Relaxed structures: TaNbP2

Biaxial strain was applied to TaNbP2 in the (0001) plane. Positive strain is tensile. The atoms and the rest of the lattice relaxed, so that the only stress is the imposed one.

TaNbP2 (P-6m2), +0.75% biaxial strain in the (0001) plane, relaxed in PBEsol (GPAW):
{"group": "P-6m2", "cell": {"a": 3.313, "c": 6.605}, "sites": [["Nb", "1b", 0, 0, 0.5], ["P", "2i", "2/3", "1/3", 0.2505], ["Ta", "1a", 0, 0, 0]]}

TaNbP2 (P-6m2), +1.5% biaxial strain in the (0001) plane, relaxed in PBEsol (GPAW):
{"group": "P-6m2", "cell": {"a": 3.338, "c": 6.569}, "sites": [["Nb", "1b", 0, 0, 0.5], ["P", "2i", "2/3", "1/3", 0.2504], ["Ta", "1a", 0, 0, 0]]}

TaNbP2 (P-6m2), +2.25% biaxial strain in the (0001) plane, relaxed in PBEsol (GPAW):
{"group": "P-6m2", "cell": {"a": 3.363, "c": 6.534}, "sites": [["Nb", "1b", 0, 0, 0.5], ["P", "2i", "2/3", "1/3", 0.2504], ["Ta", "1a", 0, 0, 0]]}

TaNbP2 (P-6m2), +2.25% biaxial strain in the (0001) plane, other dimensions held, relaxed in PBEsol (GPAW):
{"group": "P-6m2", "cell": {"a": 3.363, "c": 6.641}, "sites": [["Nb", "1b", 0, 0, 0.5], ["P", "2i", "2/3", "1/3", 0.2502], ["Ta", "1a", 0, 0, 0]]}
